Relaxed structures: C18H16Cl2N4O2S2

In C18H16Cl2N4O2S2, every S atom was replaced by Se or Te. Each began in the structure of C18H16Cl2N4O2S2, and the atoms and the lattice relaxed within its symmetry.

C18H16Cl2N4O2S2 (P-1), relaxed in HSE06+D3 (VASP):
{"group": "P-1", "cell": {"a": 6.016, "b": 8.712, "c": 9.29, "alpha": 91.14, "beta": 92.03, "gamma": 94.55}, "sites": [["C", "2i", 0.0025, 0.8053, 0.6234], ["C", "2i", 0.0412, 0.433, 0.043], ["C", "2i", 0.0619, 0.2995, 0.4866], ["C", "2i", 0.0649, 0.978, 0.2138], ["C", "2i", 0.1494, 0.099, 0.3206], ["C", "2i", 0.1992, 0.7961, 0.0346], ["C", "2i", 0.2801, 0.3076, 0.5421], ["C", "2i", 0.3687, 0.1105, 0.3754], ["C", "2i", 0.4334, 0.2139, 0.4868], ["Cl", "2i", 0.3613, 0.4349, 0.6805], ["H", "2i", 0.0384, 0.5727, 0.8535], ["H", "2i", 0.0558, 0.6262, 0.4695], ["H", "2i", 0.1163, 0.2442, 0.9076], ["H", "2i", 0.171, 0.8127, 0.6691], ["H", "2i", 0.2215, 0.4504, 0.0615], ["H", "2i", 0.3645, 0.9939, 0.1129], ["H", "2i", 0.3983, 0.7793, 0.4676], ["H", "2i", 0.4894, 0.0361, 0.3348], ["N", "2i", 0.0052, 0.7122, 0.0338], ["N", "2i", 0.2197, 0.9267, 0.1228], ["O", "2i", 0.1305, 0.0752, 0.7887], ["S", "2i", 0.4169, 0.7544, 0.9389]]}

C18H16Cl2N4O2S2 (P-1), relaxed in rVV10 (our DFT code):
{"group": "P-1", "cell": {"a": 5.954, "b": 8.728, "c": 8.965, "alpha": 89.68, "beta": 87.12, "gamma": 85.73}, "sites": [["C", "2i", 0.0083, 0.1988, 0.3834], ["C", "2i", 0.0461, 0.5678, 0.9553], ["C", "2i", 0.0579, 0.6948, 0.5048], ["C", "2i", 0.0614, 0.0183, 0.7813], ["C", "2i", 0.1474, 0.8965, 0.673], ["C", "2i", 0.2001, 0.2039, 0.9619], ["C", "2i", 0.2818, 0.6848, 0.4482], ["C", "2i", 0.3722, 0.883, 0.6163], ["C", "2i", 0.4389, 0.7782, 0.5029], ["Cl", "2i", 0.3662, 0.5537, 0.3061], ["H", "2i", 0.0302, 0.4236, 0.1536], ["H", "2i", 0.0622, 0.3792, 0.5393], ["H", "2i", 0.125, 0.757, 0.0929], ["H", "2i", 0.1808, 0.1899, 0.3363], ["H", "2i", 0.2299, 0.5493, 0.9385], ["H", "2i", 0.3695, 0.0059, 0.8822], ["H", "2i", 0.3892, 0.2295, 0.5451], ["H", "2i", 0.4953, 0.9574, 0.6563], ["N", "2i", 0.0009, 0.287, 0.9649], ["N", "2i", 0.2217, 0.0733, 0.8712], ["O", "2i", 0.1389, 0.9301, 0.2133], ["S", "2i", 0.424, 0.2468, 0.059]]}

C18H16Cl2N4O2S2 (P-1), relaxed in r2SCAN+D3(BJ) (our DFT code):
{"group": "P-1", "cell": {"a": 5.956, "b": 8.669, "c": 9.009, "alpha": 89.82, "beta": 87.56, "gamma": 85.66}, "sites": [["C", "2i", 0.0096, 0.1962, 0.3817], ["C", "2i", 0.0453, 0.5677, 0.9558], ["C", "2i", 0.0559, 0.6978, 0.5074], ["C", "2i", 0.0597, 0.0197, 0.7834], ["C", "2i", 0.1452, 0.8987, 0.6753], ["C", "2i", 0.1981, 0.2044, 0.9626], ["C", "2i", 0.2781, 0.6883, 0.4521], ["C", "2i", 0.3682, 0.8858, 0.6197], ["C", "2i", 0.4342, 0.7816, 0.5072], ["Cl", "2i", 0.3617, 0.5581, 0.3117], ["H", "2i", 0.0319, 0.4236, 0.1516], ["H", "2i", 0.0631, 0.3763, 0.5371], ["H", "2i", 0.1238, 0.7563, 0.0929], ["H", "2i", 0.1807, 0.1873, 0.3355], ["H", "2i", 0.2276, 0.5488, 0.9392], ["H", "2i", 0.3669, 0.0083, 0.882], ["H", "2i", 0.3955, 0.226, 0.5398], ["H", "2i", 0.4905, 0.9599, 0.6603], ["N", "2i", 0.0006, 0.2874, 0.9651], ["N", "2i", 0.2193, 0.0745, 0.8724], ["O", "2i", 0.1386, 0.9298, 0.2109], ["S", "2i", 0.4202, 0.247, 0.0591]]}

C18H16Cl2N4O2S2 (P-1), relaxed in r2SCAN+rVV10 (our DFT code):
{"group": "P-1", "cell": {"a": 5.947, "b": 8.639, "c": 8.972, "alpha": 89.3, "beta": 87.69, "gamma": 85.8}, "sites": [["C", "2i", 0.0128, 0.1957, 0.3807], ["C", "2i", 0.0454, 0.5678, 0.9547], ["C", "2i", 0.0527, 0.6985, 0.5083], ["C", "2i", 0.0573, 0.0197, 0.7847], ["C", "2i", 0.1425, 0.8992, 0.6765], ["C", "2i", 0.1974, 0.2046, 0.9634], ["C", "2i", 0.2754, 0.6893, 0.4536], ["C", "2i", 0.3659, 0.8868, 0.6212], ["C", "2i", 0.4319, 0.7827, 0.5088], ["Cl", "2i", 0.3596, 0.5594, 0.3133], ["H", "2i", 0.0335, 0.4235, 0.1531], ["H", "2i", 0.0668, 0.3758, 0.5364], ["H", "2i", 0.1267, 0.7571, 0.0905], ["H", "2i", 0.1842, 0.1872, 0.3346], ["H", "2i", 0.2279, 0.5485, 0.9376], ["H", "2i", 0.3663, 0.0086, 0.8828], ["H", "2i", 0.3973, 0.2246, 0.5381], ["H", "2i", 0.4888, 0.9611, 0.6619], ["N", "2i", 0.0011, 0.7133, 0.0329], ["N", "2i", 0.218, 0.0747, 0.8733], ["O", "2i", 0.1416, 0.9303, 0.2093], ["S", "2i", 0.4215, 0.2483, 0.0585]]}

C18H16Cl2N4O2Se2 (P-1), relaxed in rVV10 (our DFT code):
{"group": "P-1", "cell": {"a": 6.081, "b": 8.796, "c": 9.019, "alpha": 89.61, "beta": 87.74, "gamma": 85.81}, "sites": [["C", "2i", 0.0153, 0.193, 0.3836], ["C", "2i", 0.0446, 0.5677, 0.9561], ["C", "2i", 0.0498, 0.6988, 0.5084], ["C", "2i", 0.0542, 0.0233, 0.7789], ["C", "2i", 0.1374, 0.9025, 0.6719], ["C", "2i", 0.1919, 0.2062, 0.9584], ["C", "2i", 0.2694, 0.6873, 0.4546], ["C", "2i", 0.3576, 0.8882, 0.6172], ["C", "2i", 0.4232, 0.7814, 0.5077], ["Cl", "2i", 0.3524, 0.5537, 0.3171], ["H", "2i", 0.0329, 0.4219, 0.1517], ["H", "2i", 0.0679, 0.3757, 0.5345], ["H", "2i", 0.1271, 0.7531, 0.0944], ["H", "2i", 0.1845, 0.1829, 0.3385], ["H", "2i", 0.2242, 0.5487, 0.939], ["H", "2i", 0.3576, 0.0109, 0.88], ["H", "2i", 0.4081, 0.2278, 0.5379], ["H", "2i", 0.4782, 0.9631, 0.6559], ["N", "2i", 0.0014, 0.7107, 0.0372], ["N", "2i", 0.2128, 0.078, 0.8687], ["O", "2i", 0.1416, 0.9258, 0.215], ["Se", "2i", 0.4352, 0.2515, 0.0648]]}

C18H16Cl2N4O2Se2 (P-1), relaxed in r2SCAN+D3(BJ) (our DFT code):
{"group": "P-1", "cell": {"a": 6.087, "b": 8.691, "c": 9.122, "alpha": 89.7, "beta": 88.27, "gamma": 85.92}, "sites": [["C", "2i", 0.0169, 0.1903, 0.3817], ["C", "2i", 0.0433, 0.5677, 0.9563], ["C", "2i", 0.047, 0.7026, 0.5108], ["C", "2i", 0.0526, 0.0243, 0.782], ["C", "2i", 0.1351, 0.9046, 0.6753], ["C", "2i", 0.1899, 0.2059, 0.9606], ["C", "2i", 0.2649, 0.6919, 0.4592], ["C", "2i", 0.3535, 0.8913, 0.6226], ["C", "2i", 0.4181, 0.7856, 0.5138], ["Cl", "2i", 0.3469, 0.5602, 0.3233], ["H", "2i", 0.0361, 0.4225, 0.1492], ["H", "2i", 0.0698, 0.3718, 0.5333], ["H", "2i", 0.1257, 0.7538, 0.0929], ["H", "2i", 0.1846, 0.1805, 0.3381], ["H", "2i", 0.2211, 0.5487, 0.939], ["H", "2i", 0.3541, 0.0114, 0.8816], ["H", "2i", 0.4147, 0.2233, 0.5301], ["H", "2i", 0.4736, 0.9657, 0.6628], ["N", "2i", 0.0018, 0.7115, 0.0353], ["N", "2i", 0.21, 0.0777, 0.8717], ["O", "2i", 0.1407, 0.9252, 0.2125], ["Se", "2i", 0.4302, 0.2517, 0.0645]]}

C18H16Cl2N4O2Se2 (P-1), relaxed in r2SCAN+rVV10 (our DFT code):
{"group": "P-1", "cell": {"a": 6.081, "b": 8.663, "c": 9.059, "alpha": 89.22, "beta": 88.2, "gamma": 85.99}, "sites": [["C", "2i", 0.0186, 0.1907, 0.3821], ["C", "2i", 0.0437, 0.568, 0.9554], ["C", "2i", 0.0457, 0.7023, 0.5101], ["C", "2i", 0.0511, 0.0235, 0.7824], ["C", "2i", 0.1338, 0.904, 0.6753], ["C", "2i", 0.1893, 0.2057, 0.9606], ["C", "2i", 0.2642, 0.6915, 0.4587], ["C", "2i", 0.3528, 0.8909, 0.6226], ["C", "2i", 0.4177, 0.7851, 0.5136], ["Cl", "2i", 0.347, 0.5598, 0.3225], ["H", "2i", 0.0363, 0.4219, 0.1508], ["H", "2i", 0.0714, 0.3721, 0.5346], ["H", "2i", 0.1279, 0.7546, 0.0914], ["H", "2i", 0.1868, 0.1808, 0.3384], ["H", "2i", 0.2218, 0.5485, 0.9378], ["H", "2i", 0.354, 0.0111, 0.8817], ["H", "2i", 0.4145, 0.2238, 0.5304], ["H", "2i", 0.4732, 0.9653, 0.663], ["N", "2i", 0.0031, 0.7122, 0.0343], ["N", "2i", 0.2093, 0.0774, 0.8717], ["O", "2i", 0.1428, 0.9266, 0.2114], ["Se", "2i", 0.431, 0.2524, 0.0635]]}

C18H16Cl2N4O2Te2 (P-1), relaxed in rVV10 (our DFT code):
{"group": "P-1", "cell": {"a": 6.431, "b": 8.795, "c": 9.156, "alpha": 88.87, "beta": 88.19, "gamma": 86.37}, "sites": [["C", "2i", 0.018, 0.1847, 0.385], ["C", "2i", 0.0383, 0.5695, 0.9565], ["C", "2i", 0.0443, 0.7055, 0.5124], ["C", "2i", 0.0493, 0.0296, 0.7755], ["C", "2i", 0.1269, 0.9108, 0.6704], ["C", "2i", 0.1819, 0.2088, 0.954], ["C", "2i", 0.2531, 0.6923, 0.4637], ["C", "2i", 0.336, 0.896, 0.6196], ["C", "2i", 0.3991, 0.7869, 0.5161], ["Cl", "2i", 0.3323, 0.5568, 0.3326], ["H", "2i", 0.0419, 0.4182, 0.1477], ["H", "2i", 0.0676, 0.369, 0.5301], ["H", "2i", 0.1211, 0.7505, 0.0956], ["H", "2i", 0.1792, 0.1731, 0.3442], ["H", "2i", 0.2072, 0.5532, 0.9353], ["H", "2i", 0.3379, 0.0173, 0.8749], ["H", "2i", 0.44, 0.2242, 0.5248], ["H", "2i", 0.4502, 0.9716, 0.657], ["N", "2i", 0.0005, 0.7098, 0.0388], ["N", "2i", 0.2006, 0.0836, 0.8645], ["O", "2i", 0.1354, 0.9209, 0.2174], ["Te", "2i", 0.4435, 0.2578, 0.0706]]}

C18H16Cl2N4O2Te2 (P-1), relaxed in r2SCAN+D3(BJ) (our DFT code):
{"group": "P-1", "cell": {"a": 6.415, "b": 8.733, "c": 9.31, "alpha": 89.53, "beta": 88.75, "gamma": 86.21}, "sites": [["C", "2i", 0.0197, 0.1812, 0.3832], ["C", "2i", 0.0381, 0.5688, 0.9576], ["C", "2i", 0.0416, 0.7097, 0.5147], ["C", "2i", 0.0478, 0.0317, 0.7778], ["C", "2i", 0.1252, 0.9134, 0.6733], ["C", "2i", 0.1801, 0.2084, 0.956], ["C", "2i", 0.2494, 0.6967, 0.4677], ["C", "2i", 0.3331, 0.8988, 0.6242], ["C", "2i", 0.3953, 0.7906, 0.5212], ["Cl", "2i", 0.3273, 0.5625, 0.3382], ["H", "2i", 0.0426, 0.4197, 0.1443], ["H", "2i", 0.0697, 0.3644, 0.5288], ["H", "2i", 0.1199, 0.7498, 0.0955], ["H", "2i", 0.1799, 0.1693, 0.3436], ["H", "2i", 0.206, 0.5516, 0.9374], ["H", "2i", 0.3349, 0.0173, 0.8764], ["H", "2i", 0.4448, 0.2207, 0.5184], ["H", "2i", 0.4474, 0.9734, 0.6632], ["N", "2i", 0.001, 0.7097, 0.0379], ["N", "2i", 0.1982, 0.0834, 0.8672], ["O", "2i", 0.135, 0.918, 0.2164], ["Te", "2i", 0.439, 0.257, 0.0709]]}

C18H16Cl2N4O2Te2 (P-1), relaxed in r2SCAN+rVV10 (our DFT code):
{"group": "P-1", "cell": {"a": 6.409, "b": 8.705, "c": 9.229, "alpha": 89.08, "beta": 88.68, "gamma": 86.2}, "sites": [["C", "2i", 0.0216, 0.1822, 0.3843], ["C", "2i", 0.0386, 0.5691, 0.9569], ["C", "2i", 0.04, 0.7087, 0.5131], ["C", "2i", 0.046, 0.0303, 0.7777], ["C", "2i", 0.1234, 0.9122, 0.6727], ["C", "2i", 0.1792, 0.2079, 0.9556], ["C", "2i", 0.2484, 0.6954, 0.4663], ["C", "2i", 0.3318, 0.8976, 0.6234], ["C", "2i", 0.3944, 0.7893, 0.52], ["Cl", "2i", 0.3271, 0.5611, 0.3364], ["H", "2i", 0.0423, 0.4186, 0.146], ["H", "2i", 0.0715, 0.3653, 0.531], ["H", "2i", 0.1223, 0.7504, 0.0947], ["H", "2i", 0.1824, 0.1701, 0.3447], ["H", "2i", 0.2068, 0.5512, 0.9366], ["H", "2i", 0.3344, 0.0164, 0.8761], ["H", "2i", 0.4452, 0.2222, 0.5197], ["H", "2i", 0.4462, 0.9724, 0.6624], ["N", "2i", 0.0024, 0.7103, 0.0375], ["N", "2i", 0.1972, 0.0827, 0.8668], ["O", "2i", 0.1374, 0.92, 0.2155], ["Te", "2i", 0.4397, 0.2573, 0.0694]]}
